Relaxed structures: MgBe3O4

One point defect at a time was put into MgBe3O4: Be vacancy (site 1 of 3); Be vacancy (site 3 of 3); Mg-on-Be antisite (site 3 of 3). The perfect cell has 32 atoms. Its lattice was held, and the atoms relaxed.

A neutral Be vacancy (site 1 of 3) in MgBe3O4 (Cm), 32-atom cell, spin-polarized, relaxed in PBE (VASP):
31
Lattice="2.8548 -4.9447 0 5.7637 0.0312 -0.0559 1.3367 -2.5247 9.2651" pbc="T T T"
Mg 2.861 -3.293 0.035
O 5.723 -3.288 1.658
O 4.296 -0.816 1.658
O 1.416 -0.831 1.771
O 2.888 -3.277 1.951
Be 7.163 -4.105 2.182
Be 5.771 -1.613 2.203
Be 4.296 -4.175 2.321
Be 2.814 -1.609 2.321
O 7.203 -4.082 3.741
O 5.871 -1.555 3.833
O 4.405 -4.347 3.933
O 2.721 -1.428 3.933
Be 4.213 -5.809 4.601
Mg 7.231 -5.722 4.633
Mg 5.797 -3.239 4.633
O 4.183 -5.826 6.358
O 7.09 -5.804 6.519
O 5.655 -3.319 6.519
O 2.728 -3.37 6.706
Be 5.642 -6.624 6.948
Be 4.221 -4.163 6.948
Be 8.458 -6.655 7.022
Be 7.042 -4.175 7.047
O 5.758 -6.515 8.564
O 4.374 -4.118 8.564
O 8.396 -6.69 8.665
O 6.938 -4.236 8.68
Mg 2.777 -3.342 9.115
Be 7.037 -5.813 9.208
Be 5.621 -3.361 9.208

A neutral Be vacancy (site 3 of 3) in MgBe3O4 (Cm), 32-atom cell, spin-polarized, relaxed in PBE (VASP):
31
Lattice="2.8548 -4.9447 0 5.7637 0.0312 -0.0559 1.3367 -2.5247 9.2651" pbc="T T T"
Mg 2.814 -3.32 0.067
O 5.441 -3.155 1.616
O 4.271 -1.128 1.616
O 1.439 -0.817 1.875
O 2.964 -3.234 1.987
Be 5.784 -1.605 2.263
Be 4.222 -4.164 2.445
Be 2.787 -1.679 2.445
O 5.902 -1.537 3.849
O 7.412 -3.962 3.944
O 4.226 -4.188 4.077
O 2.769 -1.663 4.077
Be 4.26 -5.782 4.607
Mg 7.218 -5.704 4.554
Be 2.879 -3.282 4.612
Mg 5.806 -3.259 4.554
O 4.204 -5.814 6.352
O 2.808 -3.323 6.378
O 7.121 -5.779 6.483
O 5.693 -3.305 6.483
Be 5.654 -6.602 6.896
Be 4.247 -4.164 6.896
Be 8.469 -6.648 6.991
Be 7.073 -4.158 6.96
O 5.708 -6.545 8.51
O 4.323 -4.146 8.51
O 6.982 -4.21 8.604
O 8.345 -6.719 8.684
Be 6.98 -5.802 9.132
Be 5.602 -3.416 9.132
Mg 2.798 -3.329 9.215

A neutral Mg-on-Be antisite (site 3 of 3) in MgBe3O4 (Cm), 32-atom cell, relaxed in PBE (VASP):
32
Lattice="2.8548 -4.9447 0 5.7637 0.0312 -0.0559 1.3367 -2.5247 9.2651" pbc="T T T"
O 5.556 -3.233 1.626
O 4.26 -0.989 1.626
O 2.971 -3.229 1.85
O 1.422 -0.827 1.876
Mg 7.141 -4.118 2.194
Be 5.698 -1.655 2.211
Be 4.237 -4.11 2.358
Be 2.841 -1.693 2.358
O 5.838 -1.574 3.835
O 4.156 -4.196 4.037
O 2.726 -1.719 4.037
O 7.292 -4.031 4.085
Be 4.22 -5.804 4.54
Mg 7.158 -5.788 4.637
Be 2.807 -3.324 4.649
Mg 5.703 -3.268 4.637
O 4.224 -5.802 6.364
O 2.831 -3.31 6.385
O 7.147 -5.78 6.53
O 5.704 -3.282 6.53
Be 5.688 -6.611 6.909
Be 4.256 -4.13 6.909
Be 8.502 -6.629 7.027
Be 7.081 -4.153 6.983
O 5.785 -6.559 8.505
O 4.35 -4.072 8.505
O 6.992 -4.204 8.627
O 8.418 -6.677 8.713
Mg 4.26 -5.782 9.216
Be 7.02 -5.793 9.166
Be 5.63 -3.385 9.166
Mg 2.802 -3.327 9.235
